Ti4FeIr2Co (R-3m)

The starting structure is that of Ti2FeIr (Fm-3m), with half of the Fe replaced by Co in one ordered arrangement.

Method
Structure relaxed by PBEsol in the program Quantum ESPRESSO. Relaxed separately: the machine-learned potential MACE-MPA-0.

Computing times, on virtual CPUs of a shared server
Method | k-points | One run
PBEsol (Quantum ESPRESSO) | 10×10×10 | 5.4 min on 16 CPUs
MACE-MPA-0 | n/a | under 1 s on 1 CPU
One run is the wall time to compute the 8-atom cell from scratch, at fixed geometry with those k-points, plus any analysis of its bands, orbitals and charges, which differs between methods.

The density of states is a broadened average over interpolated bands, and can be 20% or more from the value at the Fermi level itself. The spins were started parallel, and another order may lie lower.

Structure
The crystal is trigonal, R-3m (No. 166, hexagonal axes), with a = 4.269 Å, c = 20.920 Å. Its sites are Ti 6c (0, 0, 0.3743), 6c (0, 0, 0.1243); Fe 3a (0, 0, 0); Co 3b (0, 0, 1/2); Ir 6c (0, 0, 0.2495).

Properties
Property | Method and value
Formation energy (eV/atom) | PBEsol gives −0.652, MACE-MPA-0 gives −0.660
Spin moment per atom (μB) | PBEsol gives 0.28
Volume per atom (Å³) | PBEsol gives 13.76, MACE-MPA-0 gives 14.31
Bulk modulus (GPa) | MACE-MPA-0 gives 182
Density of states at E_F (states/eV per atom) | PBEsol gives 0.67

It has no band gap in PBEsol.

Stability
At 0 K, MACE-MPA-0 finds no imaginary vibration in a supercell of 32 atoms.